Relaxed structures: In2AlAsSb2

One point defect at a time was put into In2AlAsSb2: Al-on-Sb antisite (site 2 of 4); Sb vacancy (site 3 of 4); Al-on-Sb antisite (site 3 of 4). The perfect cell has 36 atoms. Its lattice was held, and the atoms relaxed.

In2AlAsSb2 (P3m1), relaxed in r2SCAN:
{"group": "P3m1", "cell": {"a": 4.437, "c": 21.782}, "sites": [["Al", "1b", "1/3", "2/3", 0.1645], ["Al", "1c", "2/3", "1/3", 0.8421], ["As", "1a", 0, 0, 0.1352], ["As", "1b", "1/3", "2/3", 0.2772], ["In", "1a", 0, 0, 0.0137], ["In", "1a", 0, 0, 0.4941], ["In", "1b", "1/3", "2/3", 0.6731], ["In", "1c", "2/3", "1/3", 0.3146], ["Sb", "1a", 0, 0, 0.6235], ["Sb", "1b", "1/3", "2/3", 0.8029], ["Sb", "1c", "2/3", "1/3", 0.445], ["Sb", "1c", "2/3", "1/3", 0.9641]]}

A neutral Al-on-Sb antisite (site 2 of 4) in In2AlAsSb2 (P3m1), 36-atom cell, relaxed in r2SCAN:
{"group": "P31m", "cell": {"a": 7.685, "c": 21.782}, "sites": [["Al", "1a", 0, 0, 0.3821], ["Al", "3c", 0, 0.3318, 0.1583], ["Al", "3c", 0, 0.6668, 0.8353], ["As", "1a", 0, 0, 0.8649], ["As", "2b", "1/3", "2/3", 0.8646], ["As", "3c", 0, 0.6677, 0.7229], ["In", "1a", 0, 0, 0.5021], ["In", "1a", 0, 0, 0.9865], ["In", "2b", "1/3", "2/3", 0.5057], ["In", "2b", "1/3", "2/3", 0.9862], ["In", "3c", 0, 0.3346, 0.6846], ["In", "3c", 0, 0.6887, 0.3273], ["Sb", "2b", "1/3", "2/3", 0.3753], ["Sb", "3c", 0, 0.3306, 0.5552], ["Sb", "3c", 0, 0.3335, 0.0361], ["Sb", "3c", 0, 0.6655, 0.1972]]}

A neutral Al-on-Sb antisite (site 2 of 4) in In2AlAsSb2 (P3m1), 36-atom cell, relaxed in PBEsol:
{"group": "P31m", "cell": {"a": 7.656, "c": 21.649}, "sites": [["Al", "1a", 0, 0, 0.3825], ["Al", "3c", 0, 0.3316, 0.1587], ["Al", "3c", 0, 0.6668, 0.836], ["As", "1a", 0, 0, 0.8643], ["As", "2b", "1/3", "2/3", 0.864], ["As", "3c", 0, 0.6679, 0.7227], ["In", "1a", 0, 0, 0.5029], ["In", "1a", 0, 0, 0.9861], ["In", "2b", "1/3", "2/3", 0.5049], ["In", "2b", "1/3", "2/3", 0.9858], ["In", "3c", 0, 0.3349, 0.685], ["In", "3c", 0, 0.6897, 0.3277], ["Sb", "2b", "1/3", "2/3", 0.3746], ["Sb", "3c", 0, 0.3315, 0.5552], ["Sb", "3c", 0, 0.3336, 0.0359], ["Sb", "3c", 0, 0.6652, 0.1975]]}

A neutral Sb vacancy (site 3 of 4) in In2AlAsSb2 (P3m1), 36-atom cell, relaxed in r2SCAN:
{"group": "P31m", "cell": {"a": 7.685, "c": 21.782}, "sites": [["Al", "1a", 0, 0, 0.8374], ["Al", "2b", "1/3", "2/3", 0.8375], ["Al", "3c", 0, 0.6751, 0.1701], ["As", "1a", 0, 0, 0.7227], ["As", "2b", "1/3", "2/3", 0.7235], ["As", "3c", 0, 0.3345, 0.8699], ["In", "1a", 0, 0, 0.2598], ["In", "2b", "1/3", "2/3", 0.3364], ["In", "3c", 0, 0.3225, 0.4976], ["In", "3c", 0, 0.3337, 0.9933], ["In", "3c", 0, 0.6652, 0.6824], ["Sb", "2b", "1/3", "2/3", 0.2056], ["Sb", "3c", 0, 0.2874, 0.366], ["Sb", "3c", 0, 0.6594, 0.55], ["Sb", "3c", 0, 0.671, 0.0464]]}

A neutral Sb vacancy (site 3 of 4) in In2AlAsSb2 (P3m1), 36-atom cell, relaxed in PBEsol:
{"group": "P31m", "cell": {"a": 7.656, "c": 21.649}, "sites": [["Al", "1a", 0, 0, 0.8383], ["Al", "2b", "1/3", "2/3", 0.8385], ["Al", "3c", 0, 0.6792, 0.1715], ["As", "1a", 0, 0, 0.7225], ["As", "2b", "1/3", "2/3", 0.7235], ["As", "3c", 0, 0.3344, 0.8699], ["In", "1a", 0, 0, 0.2526], ["In", "2b", "1/3", "2/3", 0.337], ["In", "3c", 0, 0.3212, 0.4968], ["In", "3c", 0, 0.3324, 0.9936], ["In", "3c", 0, 0.665, 0.6827], ["Sb", "2b", "1/3", "2/3", 0.206], ["Sb", "3c", 0, 0.2785, 0.3649], ["Sb", "3c", 0, 0.6583, 0.5498], ["Sb", "3c", 0, 0.6699, 0.0472]]}

A neutral Al-on-Sb antisite (site 3 of 4) in In2AlAsSb2 (P3m1), 36-atom cell, relaxed in r2SCAN:
{"group": "P31m", "cell": {"a": 7.685, "c": 21.782}, "sites": [["Al", "1a", 0, 0, 0.1933], ["Al", "1a", 0, 0, 0.8358], ["Al", "2b", "1/3", "2/3", 0.8361], ["Al", "3c", 0, 0.6751, 0.161], ["As", "1a", 0, 0, 0.7228], ["As", "2b", "1/3", "2/3", 0.7231], ["As", "3c", 0, 0.3329, 0.8649], ["In", "1a", 0, 0, 0.3157], ["In", "2b", "1/3", "2/3", 0.3272], ["In", "3c", 0, 0.3293, 0.987], ["In", "3c", 0, 0.3336, 0.5049], ["In", "3c", 0, 0.6664, 0.685], ["Sb", "2b", "1/3", "2/3", 0.197], ["Sb", "3c", 0, 0.3258, 0.3763], ["Sb", "3c", 0, 0.6635, 0.0379], ["Sb", "3c", 0, 0.667, 0.5549]]}

A neutral Al-on-Sb antisite (site 3 of 4) in In2AlAsSb2 (P3m1), 36-atom cell, relaxed in PBEsol:
{"group": "P31m", "cell": {"a": 7.656, "c": 21.649}, "sites": [["Al", "1a", 0, 0, 0.1916], ["Al", "1a", 0, 0, 0.8364], ["Al", "2b", "1/3", "2/3", 0.8367], ["Al", "3c", 0, 0.6744, 0.1618], ["As", "1a", 0, 0, 0.7226], ["As", "2b", "1/3", "2/3", 0.7229], ["As", "3c", 0, 0.333, 0.8645], ["In", "1a", 0, 0, 0.3146], ["In", "2b", "1/3", "2/3", 0.3272], ["In", "3c", 0, 0.3287, 0.9868], ["In", "3c", 0, 0.3336, 0.5047], ["In", "3c", 0, 0.6663, 0.6858], ["Sb", "2b", "1/3", "2/3", 0.1968], ["Sb", "3c", 0, 0.3248, 0.3757], ["Sb", "3c", 0, 0.6631, 0.0382], ["Sb", "3c", 0, 0.6672, 0.555]]}
